Computed properties of BaSrCaFeO5 (Imm2)

This crystal was derived from BaSr2FeO5 (Immm) by replacing 50% of the Sr by Ca in an ordered pattern.

Method
The geometry is from r2SCAN (our DFT code, 500 eV cutoff) under symmetry constraints. Values from the hybrid HSE06 (our DFT code) follow a separate relaxation.

Computing times, on virtual CPUs of a shared AMD EPYC server
Method | k-points | One run
r2SCAN (our DFT code) | 8×8×8 | 3.6 min on 1 CPU
OFR2 (VASP) | 8×8×8 | not given
r2SCAN+rVV10 (VASP) | 8×8×8 | not given
HSE06 (our DFT code) | 8×8×8 | 1.7 min on 12 CPUs
One run is the wall time to compute the 9-atom cell from scratch, at fixed geometry with those k-points, plus any analysis of its bands, orbitals and charges, which differs between methods.

r2SCAN tends to overstate a metal's moments. HSE06 tends to make a metal's bands too wide and its moments too large, so a GGA is often nearer to measurement. The density of states is a broadened average over interpolated bands, and can be 20% or more from the value at the Fermi level itself. Bulk BaSrCaFeO5 was computed with parallel spins. At its relaxed geometry under PBEsol, the lower of two antiparallel starts ends within 15 meV per magnetic atom, so the true order is left open. That test may not hold for r2SCAN, which finds much larger moments. A review of the runs doubts the spin moment per atom from PBEsol (our DFT code), PBEsol+SOC (VASP), WC (SIESTA) and OFR2 (VASP), as the k-mesh, or the interpolation on it, may be too coarse.

Structure
The crystal is orthorhombic, Imm2 (No. 44), with a = 3.794 Å, b = 5.883 Å, c = 11.385 Å. Its sites are O 2b (0, 1/2, 0.0035), 4d (0, 0.225, 0.6277), 4d (0, 0.237, 0.3730); Fe 2a (0, 0, 0.5016); Ca 2b (0, 1/2, 0.2091); Sr 2b (1/2, 0, 0.2873); Ba 2a (0, 0, 0.9972).

Properties
Property | r2SCAN | HSE06
Formation energy (eV/atom) | −2.582 | −2.357
Spin moment per atom (μB) | 0.44 | 0.44
Volume per atom (Å³) | 14.12 | 14.11
Density of states within 0.4 eV of E_F (states/eV per atom) | 0.19 | 0.15

It has no band gap in r2SCAN, and the states at the Fermi level are mainly O p and Fe d. It has none in HSE06 either. PBEsol+SOC in the program VASP disagrees on the density of states within 0.4 eV of E_F, giving 0.35 states/eV per atom. Local-orbital WC in the program SIESTA disagrees on the density of states within 0.4 eV of E_F, giving 0.34 states/eV per atom. Local-orbital PBEsol in the program CP2K has no result, as it didn't converge within the allowed steps. PBEsol+DMFT in the program w2dynamics has no result, as its Monte Carlo chains stayed in different states.

Stability
At 0 K, r2SCAN finds no imaginary vibration at the zone centre, though the machine-learned potential PET-OMat-S finds it unstable, with imaginary vibration in a supercell of 72 atoms (down to 81i cm⁻¹). Its r2SCAN energy of mixing from BaSr2FeO5 and BaCa2FeO5 in the Immm structure is +10 meV/atom.